Relaxed structures: CaCo2Sn2

Films of CaCo2Sn2 with (100) faces were cut to different thicknesses. Each has the bulk's composition, and bare surfaces. Indices refer to the conventional cell of the ordered crystal (I4/mmm). The in-plane lattice was held at the bulk's, and all atoms relaxed.

The (100) surface of CaCo2Sn2 (I4/mmm), 4.2 Å film, spin-polarized, relaxed in r2SCAN (VASP):
10
Lattice="11.16 0 0 0 4.21 0 0 0 15.0842" pbc="T T F"
Sn 1.519 2.105 5.957
Sn 9.641 2.105 5.957
Ca 5.58 2.105 6.947
Co 2.703 0 6.955
Co 8.457 0 6.955
Ca 0 0 8.137
Co 2.877 2.105 8.129
Co 8.283 2.105 8.129
Sn 4.061 0 9.127
Sn 7.099 0 9.127

The (100) surface of CaCo2Sn2 (I4/mmm), 4.2 Å film, spin-polarized, relaxed in PBEsol (VASP):
10
Lattice="11.119 0 0 0 4.1685 0 0 0 15.0842" pbc="T T F"
Sn 1.541 2.084 5.986
Sn 9.578 2.084 5.986
Co 2.644 0 6.988
Co 8.475 0 6.988
Ca 5.559 2.084 6.974
Ca 0 0 8.11
Co 2.916 2.084 8.096
Co 8.203 2.084 8.096
Sn 4.018 0 9.098
Sn 7.101 0 9.098

The (100) surface of CaCo2Sn2 (I4/mmm), 6.3 Å film, spin-polarized, relaxed in r2SCAN (VASP):
15
Lattice="11.16 0 0 0 4.21 0 0 0 17.1685" pbc="T T F"
Sn 1.44 2.105 6.039
Sn 9.72 2.105 6.039
Ca 5.58 2.105 6.519
Co 2.399 0 7.015
Co 8.761 0 7.015
Ca 0 0 8.584
Sn 4.237 0 8.584
Sn 6.923 0 8.584
Co 2.554 2.105 8.584
Co 8.606 2.105 8.584
Co 2.399 0 10.153
Co 8.761 0 10.153
Ca 5.58 2.105 10.649
Sn 1.44 2.105 11.13
Sn 9.72 2.105 11.13

The (100) surface of CaCo2Sn2 (I4/mmm), 6.3 Å film, spin-polarized, relaxed in PBEsol (VASP):
15
Lattice="11.119 0 0 0 4.1685 0 0 0 17.1685" pbc="T T F"
Sn 1.535 2.084 6.224
Sn 9.584 2.084 6.224
Ca 5.559 2.084 6.558
Co 2.35 0 7.182
Co 8.769 0 7.182
Ca 0 0 8.584
Sn 4.243 0 8.584
Sn 6.876 0 8.584
Co 2.654 2.084 8.584
Co 8.465 2.084 8.584
Co 2.35 0 9.987
Co 8.769 0 9.987
Ca 5.559 2.084 10.61
Sn 1.535 2.084 10.945
Sn 9.584 2.084 10.945

The (100) surface of CaCo2Sn2 (I4/mmm), 8.3 Å film, spin-polarized, relaxed in r2SCAN (VASP):
20
Lattice="11.16 0 0 0 4.21 0 0 0 19.2527" pbc="T T F"
Sn 1.473 2.105 5.711
Sn 9.687 2.105 5.711
Co 2.712 0 6.753
Co 8.448 0 6.753
Ca 5.58 2.105 6.914
Co 2.73 2.105 7.894
Co 8.43 2.105 7.894
Ca 0 0 8.138
Sn 3.971 0 9.017
Sn 7.189 0 9.017
Sn 1.609 2.105 10.236
Sn 9.551 2.105 10.236
Ca 5.58 2.105 11.115
Co 2.85 0 11.359
Co 8.31 0 11.359
Ca 0 0 12.339
Co 2.868 2.105 12.499
Co 8.292 2.105 12.499
Sn 4.107 0 13.542
Sn 7.053 0 13.542

The (100) surface of CaCo2Sn2 (I4/mmm), 8.3 Å film, spin-polarized, relaxed in PBEsol (VASP):
20
Lattice="11.119 0 0 0 4.1685 0 0 0 19.2527" pbc="T T F"
Sn 1.515 2.084 5.813
Sn 9.604 2.084 5.813
Co 2.688 0 6.811
Co 8.431 0 6.811
Ca 5.559 2.084 6.905
Co 2.769 2.084 7.973
Co 8.35 2.084 7.973
Ca 0 0 8.123
Sn 3.961 0 9.017
Sn 7.158 0 9.017
Sn 1.598 2.084 10.236
Sn 9.521 2.084 10.236
Ca 5.559 2.084 11.129
Co 2.791 0 11.28
Co 8.328 0 11.28
Ca 0 0 12.348
Co 2.871 2.084 12.441
Co 8.248 2.084 12.441
Sn 4.044 0 13.44
Sn 7.075 0 13.44
